Relaxed structures from a DFT study of Si on O's site in LiTaO3 (R3c)

They can include metastable forms and reference structures, such as a clean host or a free molecule. Learned potentials proposed many of the starting structures, and made any amorphous part.

A periodic cell (Li38O113SiTa38, charge +3, atomic moments summing to 0.7 μB), relaxed in r2SCAN:
190
Lattice="7.706 10.3812 4.6005 12.8434 -1.483 -4.6005 -5.1374 11.8642 -4.6005" pbc="T T T"
O 8.536 8.892 -7.692
O 6.07 10.449 -7.503
O 8.668 11.859 -7.396
Li 10.39 8.883 -6.962
Li 4.928 8.794 -6.861
Ta 7.516 9.882 -6.436
Ta 10.336 14.884 -6.265
Ta 10.263 5.96 -6.199
Ta 2.554 10.368 -6.186
Si 8.503 12.021 -5.716
O 9.585 7.551 -5.29
O 9.217 10.482 -5.296
O 9.498 13.295 -5.282
O 12.214 2.954 -5.151
O 9.269 4.639 -5.213
O 6.788 5.721 -5.203
O 11.89 5.728 -5.205
O 4.463 7.459 -5.215
O 1.563 9.051 -5.215
O 11.763 9.111 -5.247
O 4.218 10.134 -5.24
O -0.926 10.169 -5.215
O 1.926 11.906 -5.222
O 12.26 11.933 -5.218
O 4.145 13.478 -5.217
O 6.809 14.585 -5.16
O 11.937 14.631 -5.225
O 9.623 16.316 -5.217
O 11.821 17.946 -5.231
O 6.698 8.889 -5.124
Li 10.27 2.987 -4.579
Li 2.55 7.406 -4.551
Li 12.825 7.439 -4.582
Li 0.022 11.834 -4.587
Li 7.708 16.328 -4.597
Li 12.797 16.307 -4.569
Li 7.716 7.323 -4.471
Li 4.943 11.806 -4.447
Li 10.582 11.84 -4.333
Ta -2.458 13.363 -3.962
Ta 15.394 17.673 -3.987
Ta 10.214 0.023 -3.932
Ta 7.739 4.427 -3.875
Ta 12.837 4.478 -3.875
Ta 0.017 8.89 -3.877
Ta 10.263 8.881 -3.881
Ta 2.555 13.335 -3.897
Ta 12.873 13.393 -3.879
Ta 10.258 17.769 -3.879
Ta 5.085 8.865 -3.826
Ta 7.628 13.449 -3.718
Li 12.805 1.555 -3.469
O 10.869 10.45 -2.956
O -1.879 14.899 -2.98
O 8.624 -0.213 -2.919
O 5.783 1.537 -2.934
O 10.93 1.489 -2.916
O 3.571 3.132 -2.915
O 8.734 3.117 -2.911
O 13.859 3.131 -2.923
O 11.21 4.213 -2.899
O 6.066 4.25 -2.923
O 3.214 5.987 -2.907
O 8.345 5.99 -2.929
O 13.473 5.998 -2.92
O 0.996 7.567 -2.911
O 6.091 7.562 -2.863
O 11.231 7.601 -2.933
O -1.645 8.674 -2.928
O 3.443 8.701 -2.897
O 8.592 8.7 -2.948
O 13.722 8.699 -2.928
O 0.631 10.428 -2.916
O 5.751 10.44 -2.948
O 16.042 10.42 -2.919
O -1.564 12.04 -2.93
O 3.549 12.009 -2.92
O 13.854 12.037 -2.913
O 8.656 12.068 -2.863
O 0.913 13.142 -2.931
O 5.976 13.127 -2.933
O 11.228 13.124 -2.918
O 16.346 13.136 -2.911
O 3.223 14.864 -2.928
O 8.477 14.943 -2.928
O 13.512 14.912 -2.92
O 16.417 16.444 -2.946
O 1.007 16.456 -2.925
O 6.163 16.455 -2.926
O 11.312 16.494 -2.931
O 3.493 17.572 -2.934
O 8.619 17.604 -2.919
O 13.816 17.644 -2.892
O 10.873 19.329 -2.946
Li 7.708 1.48 -2.268
Li 0 5.95 -2.274
Li 5.123 5.934 -2.267
Li 15.403 5.959 -2.276
Li 7.68 10.392 -2.299
Li 12.806 10.399 -2.276
Li 0.011 14.824 -2.255
Li 10.339 14.839 -2.257
Li 7.698 19.281 -2.275
Li 10.267 5.898 -2.236
Li 2.531 10.377 -2.246
Li 5.123 14.842 -2.235
Li 15.423 14.818 -2.242
Ta -0.009 2.967 -1.654
Ta 10.317 2.925 -1.563
Ta 5.174 3.001 -1.623
Ta 2.553 7.407 -1.555
Ta 7.715 7.424 -1.581
Ta 12.849 7.425 -1.562
Ta 17.968 7.39 -1.589
Ta 0.012 11.881 -1.588
Ta 10.253 11.872 -1.551
Ta 15.379 11.854 -1.596
Ta 2.59 16.263 -1.624
Ta 7.721 16.332 -1.562
Ta 12.865 16.324 -1.556
Ta 5.149 20.747 -1.585
Ta 5.093 11.834 -1.536
O 4.129 19.394 -0.681
O 1.929 0.052 -0.618
O 4.155 1.642 -0.644
O 1.601 2.751 -0.588
O 6.797 2.756 -0.633
O 4.5 4.5 -0.631
O 9.663 4.465 -0.618
O 1.541 6.081 -0.62
O 6.718 6.083 -0.614
O 11.83 6.091 -0.64
O 4.201 7.198 -0.605
O 9.348 7.195 -0.621
O 14.482 7.197 -0.631
O 1.898 8.935 -0.601
O 7.054 8.944 -0.617
O 12.186 8.947 -0.621
O 17.348 8.936 -0.622
O 4.115 10.508 -0.604
O 9.267 10.535 -0.618
O 14.409 10.534 -0.616
O 19.588 10.559 -0.555
O 1.642 11.638 -0.623
O 11.913 11.647 -0.626
O 17.064 11.643 -0.621
O 6.764 11.653 -0.628
O 4.482 13.384 -0.609
O 9.633 13.406 -0.606
O 14.786 13.394 -0.615
O 1.589 14.986 -0.616
O 6.711 14.982 -0.635
O 11.845 14.998 -0.623
O 4.227 16.099 -0.633
O 9.358 16.123 -0.598
O 1.891 17.808 -0.643
O 7.061 17.847 -0.618
O 1.645 20.524 -0.643
Li 2.562 4.448 -0.032
Li 7.744 4.437 0.001
Li 5.123 8.875 0.043
Li 10.272 8.888 0.041
Li 15.399 8.872 0.04
Li 2.567 13.332 0.042
Li 7.701 13.343 -0.001
Li 12.844 13.339 0.003
Li 5.164 17.793 0.011
Ta 5.187 5.923 0.691
Ta 10.289 5.912 0.722
Ta 2.538 10.367 0.737
Ta 7.69 10.364 0.709
Ta 12.837 10.38 0.723
Ta 5.129 14.846 0.719
Ta 10.287 14.847 0.725
O 3.507 5.732 1.685
O 5.782 7.462 1.665
O 10.919 7.458 1.669
O 3.557 9.052 1.687
O 8.703 9.071 1.685
O 13.838 9.06 1.686
O 6.055 10.176 1.692
O 11.193 10.168 1.683
O 8.347 11.906 1.674
O 6.129 13.497 1.676
O 8.627 14.635 1.689
O 5.777 16.36 1.699
Li 7.721 7.418 2.252
Li 5.106 11.844 2.284
Li 10.277 11.85 2.27
Li 7.711 10.341 4.255

A periodic cell (Li38O113SiTa38, charge +6), relaxed in r2SCAN:
190
Lattice="7.706 10.3812 4.6005 12.8434 -1.483 -4.6005 -5.1374 11.8642 -4.6005" pbc="T T T"
O 8.492 8.82 -7.581
O 6.214 10.638 -7.441
O 8.758 11.75 -7.334
Li 10.413 8.822 -6.926
Li 5.087 8.893 -6.863
Ta 7.781 10.109 -6.509
Si 10.194 11.885 -6.26
Ta 10.253 14.923 -6.265
Ta 10.25 5.971 -6.2
Ta 2.592 10.381 -6.198
O 9.616 7.556 -5.279
O 4.25 10.181 -5.251
O 9.418 10.55 -5.324
O 11.763 11.88 -5.327
O 9.405 13.182 -5.274
O 6.869 14.446 -5.253
O 11.783 17.905 -5.26
O 12.186 3.008 -5.191
O 9.277 4.621 -5.224
O 6.795 5.724 -5.227
O 11.885 5.748 -5.211
O 4.542 7.517 -5.242
O 1.554 9.095 -5.211
O 11.81 9.087 -5.247
O 6.817 9.17 -5.199
O -0.963 10.206 -5.211
O 1.945 11.915 -5.228
O 4.139 13.502 -5.212
O 11.861 14.598 -5.234
O 9.56 16.286 -5.177
Li 0.08 11.81 -4.724
Li 7.635 16.342 -4.66
Li 10.258 2.958 -4.62
Li 7.713 7.429 -4.553
Li 12.854 7.445 -4.592
Li 2.585 7.453 -4.578
Li 12.743 16.281 -4.596
Li 4.919 11.859 -4.425
Ta -2.563 13.316 -4.346
Ta 10.23 0.015 -3.967
Li 10.274 11.843 -3.998
Ta 15.357 17.638 -4.017
Ta 7.769 4.452 -3.906
Ta 12.813 4.508 -3.896
Ta -0.014 8.901 -3.918
Ta 5.149 8.933 -3.88
Ta 10.323 8.888 -3.865
Ta 2.524 13.347 -3.907
Ta 12.798 13.405 -3.88
Ta 10.268 17.789 -3.857
Ta 7.826 13.471 -3.802
Li 12.854 1.5 -3.139
O 10.911 1.532 -2.973
O 13.856 3.142 -2.957
O 6.166 7.603 -2.957
O 8.637 8.716 -2.953
O 16.037 10.449 -2.951
O 5.788 10.486 -2.961
O 13.794 12.029 -2.958
O 6.154 13.098 -3.013
O 16.312 13.139 -2.958
O 6.184 16.446 -2.955
O 0.999 16.457 -2.962
O 8.641 -0.217 -2.934
O 5.792 1.528 -2.915
O 8.734 3.128 -2.913
O 3.574 3.153 -2.925
O 11.23 4.24 -2.872
O 6.07 4.272 -2.93
O 3.219 6.026 -2.917
O 8.364 5.987 -2.933
O 13.491 6.006 -2.926
O 1.01 7.633 -2.934
O 11.261 7.589 -2.926
O -1.65 8.667 -2.941
O 3.52 8.726 -2.924
O 13.75 8.694 -2.933
O 10.895 10.424 -2.87
O 0.522 10.51 -2.936
O 3.569 12.048 -2.935
O 8.702 12.018 -2.893
O 11.188 13.138 -2.863
O 0.864 13.165 -2.925
O 3.215 14.859 -2.931
O 8.464 14.896 -2.874
O 13.467 14.869 -2.935
O 16.404 16.443 -2.948
O 11.301 16.483 -2.93
O 3.478 17.55 -2.933
O 8.626 17.595 -2.897
O 13.787 17.61 -2.922
O 10.919 19.313 -2.917
O -1.823 12.188 -2.769
O -2.047 14.642 -2.751
Li 5.15 6.005 -2.363
Li 7.71 1.476 -2.304
Li 10.283 5.915 -2.252
Li 0.003 5.997 -2.289
Li 15.404 5.983 -2.295
Li 2.6 10.379 -2.284
Li 7.698 10.402 -2.322
Li 5.162 14.789 -2.308
Li 15.408 14.813 -2.263
Li -0.038 14.874 -2.33
Li 7.741 19.284 -2.348
Li 12.829 10.371 -2.25
Li 10.365 14.871 -2.19
Ta 5.201 3.041 -1.684
Ta 5.152 20.643 -1.678
Ta 10.316 2.892 -1.607
Ta 7.731 7.437 -1.622
Ta 12.863 7.418 -1.563
Ta 17.949 7.356 -1.587
Ta 2.559 7.456 -1.585
Ta 0.03 11.86 -1.61
Ta 5.127 11.869 -1.576
Ta 15.362 11.873 -1.625
Ta 2.538 16.225 -1.642
Ta 12.867 16.355 -1.571
Ta 10.273 11.875 -1.48
Ta 7.69 16.373 -1.549
O 1.835 -0.006 -0.665
O 4.189 1.59 -0.66
O 6.689 6.098 -0.658
O 1.919 9.019 -0.665
O 17.041 11.632 -0.654
O 4.517 13.431 -0.677
O 1.465 14.933 -0.683
O 4.113 19.386 -0.672
O 1.603 2.838 -0.581
O 6.783 2.766 -0.635
O 9.685 4.442 -0.617
O 4.461 4.456 -0.611
O 1.531 6.15 -0.645
O 11.826 6.106 -0.637
O 4.189 7.204 -0.608
O 9.341 7.184 -0.62
O 14.494 7.189 -0.616
O 7.049 8.948 -0.637
O 17.361 8.9 -0.584
O 12.213 8.959 -0.633
O 9.292 10.537 -0.551
O 14.392 10.547 -0.644
O 4.123 10.57 -0.63
O 19.581 10.575 -0.597
O 1.585 11.735 -0.592
O 6.78 11.666 -0.621
O 11.907 11.687 -0.552
O 14.779 13.404 -0.633
O 6.697 15.017 -0.636
O 11.823 15.037 -0.627
O 4.173 16.116 -0.625
O 9.339 16.136 -0.598
O 1.853 17.774 -0.644
O 7.022 17.881 -0.619
O 1.625 20.508 -0.634
O 9.61 13.394 -0.549
Li 2.526 4.565 -0.124
Li 7.673 13.379 -0.051
Li 12.85 13.385 -0.053
Li 7.735 4.432 -0.033
Li 5.107 8.888 0
Li 10.299 8.875 -0.04
Li 15.403 8.889 0.011
Li 2.579 13.369 0.034
Li 5.119 17.802 0.042
Ta 5.182 5.919 0.639
Ta 10.252 5.858 0.686
Ta 2.549 10.385 0.73
Ta 7.663 10.37 0.679
Ta 12.869 10.365 0.727
Ta 5.098 14.891 0.68
Ta 10.281 14.89 0.731
O 3.492 5.645 1.675
O 5.748 7.443 1.662
O 10.927 7.428 1.659
O 13.868 9.048 1.679
O 3.564 9.075 1.674
O 8.667 9.07 1.707
O 11.201 10.136 1.666
O 6.075 10.169 1.744
O 8.313 11.887 1.718
Li 10.269 11.858 1.706
O 6.106 13.517 1.659
O 8.628 14.655 1.702
O 5.77 16.372 1.681
Li 7.688 7.387 2.202
Li 5.074 11.859 2.226
Ta 7.604 13.408 2.912
Li 7.624 10.353 3.635

A periodic cell (Li38O113SiTa38, charge +5, atomic moments summing to 0.4 μB), relaxed in r2SCAN:
190
Lattice="7.706 10.3812 4.6005 12.8434 -1.483 -4.6005 -5.1374 11.8642 -4.6005" pbc="T T T"
O 8.5 8.866 -7.573
O 6.068 10.506 -7.49
O 8.616 11.764 -7.519
Li 5.049 8.839 -6.994
Li 10.42 8.84 -6.989
Li 7.699 13.469 -7.042
Ta 7.757 10.315 -6.69
Ta 10.278 5.958 -6.181
Ta 2.59 10.362 -6.179
Ta 10.24 14.821 -6.185
O 4.578 7.504 -5.251
O 12.189 3.042 -5.208
O 9.288 4.631 -5.206
O 6.799 5.723 -5.235
O 11.921 5.757 -5.205
O 9.614 7.502 -5.22
O 1.591 9.045 -5.205
O 11.783 9.107 -5.242
O -0.896 10.171 -5.208
O 4.253 10.185 -5.215
O 1.931 11.891 -5.212
O 12.185 11.918 -5.229
O 4.122 13.493 -5.234
O 9.217 13.451 -5.238
O 6.779 14.507 -5.237
O 11.883 14.613 -5.208
O 9.596 16.335 -5.197
O 11.821 17.929 -5.213
O 6.896 9.229 -5.119
O 9.117 10.28 -5.109
Li 7.66 16.373 -4.66
Li 10.273 2.993 -4.621
Li 2.531 7.356 -4.593
Li 7.716 7.364 -4.622
Li 12.926 7.411 -4.595
Li 0.025 11.847 -4.623
Li 10.28 11.877 -4.636
Li 12.794 16.279 -4.626
Li 5.004 11.876 -4.515
Ta 10.211 0.053 -3.951
Si 7.745 10.273 -3.979
Ta -2.485 13.376 -3.957
Ta 15.39 17.674 -3.988
Ta 7.723 4.493 -3.901
Ta 12.829 4.487 -3.881
Ta 5.07 8.832 -3.931
Ta 0.039 8.901 -3.871
Ta 10.39 8.871 -3.927
Ta 2.587 13.32 -3.915
Ta 12.794 13.33 -3.904
Ta 7.713 13.461 -3.893
Ta 10.255 17.77 -3.872
O 8.41 11.696 -3.156
O 6.183 10.401 -3.117
O 3.21 5.998 -2.956
O 8.355 6.069 -2.966
O 13.76 8.678 -2.957
O 8.489 9.022 -3.039
O 3.639 11.976 -2.973
O 6.055 13.105 -2.991
O 11.104 13.101 -2.969
O 6.167 16.468 -2.957
O 8.617 -0.215 -2.926
O 5.783 1.532 -2.921
O 10.919 1.508 -2.917
O 3.591 3.14 -2.929
O 8.712 3.138 -2.925
O 13.853 3.162 -2.921
O 11.212 4.234 -2.887
O 6.085 4.263 -2.91
O 13.476 6.011 -2.923
O 1.037 7.578 -2.923
O 6.15 7.595 -2.937
O 11.219 7.586 -2.884
O -1.617 8.672 -2.913
O 3.538 8.744 -2.885
O 0.641 10.436 -2.901
O 10.902 10.432 -2.931
O 16.042 10.438 -2.928
O -1.587 12.041 -2.911
O 13.811 12.036 -2.904
O 0.926 13.145 -2.927
O 16.331 13.13 -2.933
O 3.225 14.84 -2.911
O 8.394 14.814 -2.86
O -1.93 14.886 -2.922
O 13.475 14.871 -2.935
O 1.011 16.468 -2.935
O 11.286 16.481 -2.906
O 16.432 16.46 -2.931
O 3.495 17.564 -2.93
O 8.617 17.571 -2.908
O 13.804 17.608 -2.912
O 10.896 19.312 -2.914
Li 7.681 1.469 -2.296
Li 0.016 5.947 -2.281
Li 5.109 5.94 -2.27
Li 15.401 5.938 -2.278
Li 12.874 10.345 -2.269
Li 15.436 14.807 -2.292
Li -0.007 14.866 -2.29
Li 5.164 14.853 -2.282
Li 7.71 19.269 -2.278
Li 10.267 5.936 -2.228
Li 2.585 10.388 -2.238
Li 10.295 14.822 -2.212
Li 7.694 10.413 -1.723
Ta -0.006 3.009 -1.565
Ta 5.172 3.004 -1.604
Ta 10.22 2.968 -1.626
Ta 2.571 7.393 -1.566
Ta 7.657 7.4 -1.558
Ta 12.873 7.426 -1.562
Ta 17.952 7.381 -1.566
Ta 0.046 11.92 -1.629
Ta 5.144 11.925 -1.563
Ta 15.366 11.881 -1.599
Ta 2.583 16.242 -1.611
Ta 12.872 16.26 -1.632
Ta 7.678 16.35 -1.555
Ta 5.176 20.745 -1.569
Ta 10.354 11.832 -1.544
O 9.342 7.224 -0.657
O 4.165 10.547 -0.666
O 9.626 13.377 -0.663
O 1.943 0.044 -0.62
O 4.15 1.654 -0.624
O 6.797 2.742 -0.617
O 1.642 2.777 -0.609
O 4.505 4.501 -0.616
O 9.647 4.486 -0.624
O 1.568 6.097 -0.612
O 6.719 6.108 -0.613
O 11.832 6.115 -0.636
O 4.231 7.186 -0.632
O 14.496 7.208 -0.611
O 17.336 8.925 -0.598
O 1.955 8.953 -0.637
O 7.071 8.957 -0.589
O 12.217 8.978 -0.641
O 9.264 10.566 -0.598
O 14.403 10.553 -0.615
O 19.537 10.559 -0.617
O 1.644 11.665 -0.625
O 6.78 11.662 -0.59
O 11.926 11.685 -0.601
O 17.046 11.664 -0.623
O 4.496 13.383 -0.627
O 14.786 13.419 -0.619
O 1.533 14.984 -0.621
O 6.675 14.99 -0.642
O 11.844 15.005 -0.63
O 4.206 16.094 -0.617
O 9.338 16.089 -0.63
O 1.906 17.807 -0.636
O 7.053 17.851 -0.604
O 4.148 19.416 -0.639
O 1.644 20.535 -0.617
Li 7.707 4.448 0.043
Li 2.558 4.459 0.025
Li 5.13 8.883 0.029
Li 10.292 8.9 0.025
Li 15.419 8.886 0.033
Li 7.704 13.373 0.035
Li 5.147 17.802 0.034
Li 2.567 13.359 0.061
Li 12.866 13.365 0.062
Ta 5.108 5.925 0.746
Ta 10.27 5.94 0.713
Ta 2.582 10.384 0.71
Ta 10.27 14.827 0.712
Ta 5.153 14.862 0.745
Ta 7.705 10.387 0.802
Ta 12.872 10.352 0.754
O 3.484 5.725 1.713
O 5.774 7.464 1.678
O 10.917 7.467 1.667
O 13.849 9.041 1.703
O 3.59 9.07 1.672
O 8.692 9.069 1.742
O 11.202 10.163 1.675
O 6.149 13.516 1.675
O 8.628 14.614 1.672
O 5.793 16.365 1.703
O 6.081 10.195 1.761
O 8.359 11.893 1.754
Li 7.711 7.39 2.248
Li 5.122 11.883 2.285
Li 10.3 11.87 2.272
Li 7.703 10.381 3.821

A periodic cell (Li16O47SiTa16, charge -2), relaxed in r2SCAN:
80
Lattice="5.1374 -8.8982 0 -5.1374 -8.8982 0 -5.1374 -2.9661 -9.201" pbc="T T T"
Li -7.611 -7.385 -9.176
Li -0.011 -11.872 -8.949
Ta -2.574 -10.384 -8.57
Ta -5.12 -14.849 -8.455
Ta -5.105 -5.92 -8.498
Ta -7.771 -10.33 -8.436
O -1.669 -15.112 -7.609
O -4.152 -16.189 -7.492
O -6.779 -15.056 -7.494
O -4.479 -13.327 -7.5
O -6.742 -11.712 -7.519
O -1.602 -11.661 -7.455
O -7.027 -8.854 -7.47
O -4.12 -7.265 -7.505
O -4.466 -4.424 -7.528
O -4.217 -19.484 -7.404
O -4.172 -10.564 -7.442
O -1.928 -8.93 -7.413
Li -2.532 -13.416 -7.045
Li -5.131 -8.86 -6.878
Li 0.017 -8.937 -6.841
Li -2.643 -4.422 -6.844
Ta -2.553 -16.334 -6.168
Ta -5.226 -11.89 -6.241
Ta -2.568 -7.402 -6.187
Ta -0.107 -11.936 -6.045
Li -2.824 -10.366 -5.911
O -0.997 -13.637 -5.489
O -3.583 -12.126 -5.263
O -3.539 -17.607 -5.174
O -3.247 -14.789 -5.234
O -6.142 -13.236 -5.233
O -5.784 -10.374 -5.172
O -3.615 -8.734 -5.249
O -6.061 -7.657 -5.189
O -0.937 -7.66 -5.187
O -3.206 -5.919 -5.167
O -3.447 -3.228 -5.209
Li 2.496 -10.39 -4.575
Li -5.095 -6.068 -4.591
Li 0.053 -5.942 -4.497
Si -1.225 -10.953 -4.217
Ta -2.443 -13.304 -4.106
Ta -0.043 -8.973 -3.929
Ta -5.096 -8.943 -3.861
Ta -2.557 -4.417 -3.89
O -1.498 -14.603 -2.954
O -4.093 -13.578 -2.956
O -1.588 -17.964 -2.865
O 0.972 -13.51 -2.86
O -4.464 -7.355 -2.925
O -1.533 -5.744 -2.918
O -1.853 -2.91 -2.899
O -1.917 -11.74 -2.81
O -4.127 -10.2 -2.827
O 1.127 -10.133 -2.827
O 0.655 -7.365 -2.828
Li -2.57 -16.274 -2.466
O -1.6 -8.925 -2.535
Li -4.985 -11.938 -2.251
Li -2.528 -7.282 -2.185
Li 0.116 -11.824 -2.102
Ta -0.011 -14.816 -1.616
Ta 2.624 -10.395 -1.585
Ta 0.058 -5.916 -1.65
Ta -2.582 -10.222 -1.485
O -0.6 -4.335 -0.691
O -0.984 -16.141 -0.608
O -0.637 -13.293 -0.612
O -3.551 -11.698 -0.593
O 1.581 -11.701 -0.593
O 1.925 -8.868 -0.57
O -1.022 -7.137 -0.551
O -3.51 -6.111 -0.585
O 1.679 -6.092 -0.568
O -0.93 -10.6 -0.534
O -3.333 -8.806 -0.484
O -0.9 -1.622 -0.548
Li -0.056 -8.842 -0.386
Li -2.577 -13.284 -0.029

A periodic cell (Li16O47SiTa16), relaxed in r2SCAN:
80
Lattice="5.1374 -8.8982 0 -5.1374 -8.8982 0 -5.1374 -2.9661 -9.201" pbc="T T T"
Li -2.563 -7.402 -9.124
Li -0.003 -11.816 -8.983
Ta -2.585 -10.354 -8.578
Ta -5.132 -14.826 -8.497
Ta -7.729 -10.348 -8.477
Ta -5.093 -5.845 -8.424
O -4.498 -13.282 -7.568
O -6.992 -8.816 -7.552
O -4.205 -19.42 -7.509
O -4.105 -16.151 -7.542
O -6.765 -15.019 -7.519
O -1.656 -14.97 -7.479
O -6.746 -11.705 -7.517
O -4.193 -10.569 -7.478
O -1.956 -8.845 -7.488
O -4.112 -7.19 -7.481
O -1.623 -11.575 -7.429
O -4.57 -4.352 -7.421
Li -5.146 -17.748 -7.033
Li -2.562 -13.241 -6.925
Li -5.088 -8.861 -6.916
Li -2.682 -4.377 -6.788
Ta -2.47 -16.291 -6.283
Ta -5.214 -11.912 -6.214
Ta -2.508 -7.379 -6.159
Ta -0.102 -11.657 -6.023
Li -2.89 -10.4 -5.974
O -3.422 -17.74 -5.29
O -3.574 -12.206 -5.277
O -3.559 -8.716 -5.252
O -3.309 -14.921 -5.171
O -1.082 -13.265 -5.165
O -6.176 -13.215 -5.221
O -5.729 -10.346 -5.203
O -6.042 -7.619 -5.221
O -0.858 -7.608 -5.22
O -3.197 -5.874 -5.184
O -3.463 -3.14 -5.155
Li -7.593 -10.439 -4.552
Li -5.107 -5.92 -4.648
Li -0.097 -5.914 -4.479
Si -1.336 -10.727 -4.214
Ta -2.604 -13.531 -3.989
Ta 0.328 -8.838 -4.011
Ta -5.083 -8.909 -3.88
Ta -2.612 -4.389 -3.891
O -1.551 -9.361 -3.109
O -1.896 -11.831 -2.986
O -1.567 -17.966 -2.89
O -1.589 -14.721 -2.887
O -4.226 -13.526 -2.882
O 0.908 -13.524 -2.889
O -4.132 -10.22 -2.856
O 1.177 -10.133 -2.854
O -4.441 -7.354 -2.932
O 0.612 -7.326 -2.85
O -1.574 -5.728 -2.894
O -1.859 -2.905 -2.886
Li -5.107 -11.868 -2.292
Li -2.512 -7.376 -2.299
Li 2.564 -7.425 -2.254
Li 0.11 -11.844 -2.183
Ta 0.011 -14.834 -1.609
Ta 2.65 -10.391 -1.561
Ta -0.039 -5.859 -1.566
Ta -2.605 -10.377 -1.549
O -0.902 -10.602 -0.66
O -3.169 -8.822 -0.655
O -0.977 -16.147 -0.6
O -0.629 -13.3 -0.623
O -3.529 -11.697 -0.567
O 1.605 -11.693 -0.611
O 1.952 -8.84 -0.605
O -1.008 -7.243 -0.622
O -3.489 -6.128 -0.62
O 1.641 -6.086 -0.601
O -0.658 -4.353 -0.558
O -0.848 -1.621 -0.563
Li 0.002 -8.886 -0.079
Li -2.565 -4.434 -0.037

A periodic cell (Li16O47SiTa16), relaxed in r2SCAN:
80
Lattice="5.1374 -8.8982 0 -5.1374 -8.8982 0 -5.1374 -2.9661 -9.201" pbc="T T T"
Li -5.187 -11.891 -9.174
Li -5.085 -20.724 -9.108
Li -7.662 -7.403 -9.107
Ta -2.653 -10.498 -8.597
Ta -7.626 -10.385 -8.518
Ta -5.164 -5.871 -8.456
Ta -5.13 -14.833 -8.445
Li -4.976 -17.865 -8.087
O -4.131 -19.597 -7.665
O -1.6 -11.725 -7.627
O -4.145 -16.194 -7.488
O -6.784 -15.053 -7.462
O -1.648 -15.04 -7.509
O -4.47 -13.32 -7.487
O -6.667 -11.735 -7.536
O -4.246 -10.607 -7.536
O -7.054 -8.857 -7.477
O -4.148 -7.295 -7.535
O -4.528 -4.403 -7.467
O -1.895 -8.992 -7.374
Li -5.152 -8.923 -6.874
Li -2.519 -13.346 -6.826
Li -2.628 -4.328 -6.841
Ta -5.15 -11.874 -6.175
Ta -0.028 -11.7 -6.182
Ta -2.729 -7.31 -6.212
Ta -2.592 -16.341 -6.14
Si -1.04 -9.585 -5.924
O -1.029 -7.904 -5.301
O -3.22 -14.756 -5.228
O -6.149 -13.213 -5.219
O -1.051 -13.106 -5.186
O -3.542 -12.066 -5.182
O -5.785 -10.328 -5.21
O -3.61 -8.722 -5.216
O -6.028 -7.576 -5.199
O -3.27 -5.861 -5.178
O -3.435 -3.139 -5.174
O -3.422 -17.555 -4.996
Li -0.062 -14.732 -4.63
Li -7.696 -10.371 -4.614
Li 0.026 -5.93 -4.506
Li -2.783 -10.469 -4.359
Ta -2.548 -13.335 -3.916
Ta -5.165 -8.876 -3.889
Ta -2.582 -4.364 -3.898
Ta 0.086 -8.989 -3.725
O 0.623 -7.269 -2.984
O -1.648 -17.997 -2.881
O -1.556 -14.666 -2.919
O -4.215 -13.513 -2.912
O 0.922 -13.515 -2.894
O -1.949 -11.804 -2.895
O 1.006 -10.383 -2.89
O -4.13 -10.194 -2.909
O -4.465 -7.368 -2.894
O -1.586 -5.752 -2.93
O -1.844 -2.911 -2.871
O -1.599 -9.108 -2.804
Li -2.61 -16.274 -2.387
Li -2.511 -7.427 -2.298
Li -5.072 -11.854 -2.24
Li -0.05 -11.904 -2.224
Ta 0.022 -14.836 -1.649
Ta -2.567 -10.371 -1.556
Ta 2.61 -10.448 -1.578
Ta -0.013 -5.873 -1.625
O 1.858 -8.87 -0.688
O -3.193 -8.824 -0.657
O -0.977 -7.253 -0.651
O -0.983 -16.094 -0.569
O -0.621 -13.341 -0.553
O -3.587 -11.688 -0.586
O 1.595 -11.706 -0.557
O -0.923 -10.634 -0.57
O 1.647 -6.116 -0.626
O -0.655 -4.375 -0.617
O -0.912 -1.652 -0.584
O -3.53 -6.099 -0.548
Li -2.591 -13.328 -0.121
